Trigonal Ca3Ni7B2 from first principles

The starting structure is Materials Project mp-8308.

Method
VASP relaxed the atoms and the lattice in PBE, with PBE PAW potentials (B, Ca_pv, Ni_pv), a 520 eV cutoff, Gaussian smearing of 0.1 eV and 6×6×6 k-points along the computed cell's own vectors. The spins are collinear and spin–orbit coupling is left out, so no moment has an orbital part. An atom's moment is the part within a sphere round it, so the atoms' moments needn't add up to the cell's.

Computing times, on virtual CPUs of a shared server
Method | k-points | Work | Runs | Total CPU time
PBE (VASP) | 6×6×6 | 1 cell of 12 atoms, relaxed | 6 | 11 h
A total includes any relaxation, mostly from another method's geometry, and further runs for band edges, spin states, other properties or references, whose cells and meshes can differ.

The PBE formation energy is against the pure elements, each relaxed by the same method, and has no fitted corrections. In a test on known compounds, such values lay typically 0.05 eV per atom from measured enthalpies, and over 0.18 in one case of ten. It doesn't show whether the crystal is stable against other compounds.

Structure
The crystal is trigonal (R-3m). Its 12-atom cell in JSON:
{"lattice_angstrom": [[-5.1286, 0.0, 0.0], [2.5643, -4.4415, 0.0], [2.5643, 1.4805, 7.0895]], "species": ["B", "B", "Ca", "Ca", "Ca", "Ni", "Ni", "Ni", "Ni", "Ni", "Ni", "Ni"], "fractional": [[0.6619, 0.8309, 0.4928], [0.3381, 0.1691, 0.5072], [0.2894, 0.6447, 0.9341], [0.7106, 0.3553, 0.0659], [0.0, 0.5, 0.5], [0.6332, 0.0613, 0.6944], [0.6332, 0.5719, 0.6944], [0.1225, 0.0613, 0.6944], [0.8775, 0.9387, 0.3056], [0.3668, 0.4281, 0.3056], [0.3668, 0.9387, 0.3056], [0.0, 0.0, 0.0]]}

Spin moments in μB, in the same order of atoms:
PBE: 0.00 0.00 0.00 0.00 0.00 0.00 0.00 0.00 0.00 0.00 0.00 0.00

Results
Net spin moment of the 12-atom cell: PBE gives 0.00 μB
Formation energy: PBE gives −0.343 eV/atom
Volume: PBE gives 13.46 Å³ per atom

In PBE the state given has no atom with a moment of 0.1 μB or more, and no gap or one of under 0.1 eV. Its spins started with sizes of 1.5 μB on Ni. The crystal was first relaxed from a start with parallel spins, and two other patterns of signs were then tried at that geometry. Both ended with much the same moments as the first. An order that wasn't tried may lie lower. The relaxation kept the symmetry of the atoms and their starting spins. Any distortions of under 0.02 Å were then averaged out.

Experiment
The measured lattice constant a is 5.157 Å (Jung and Weltzer, 1991), while PBE gives 5.129 Å. The measured lattice constant c is 21.433 Å (Jung and Weltzer, 1991), while PBE gives 21.269 Å.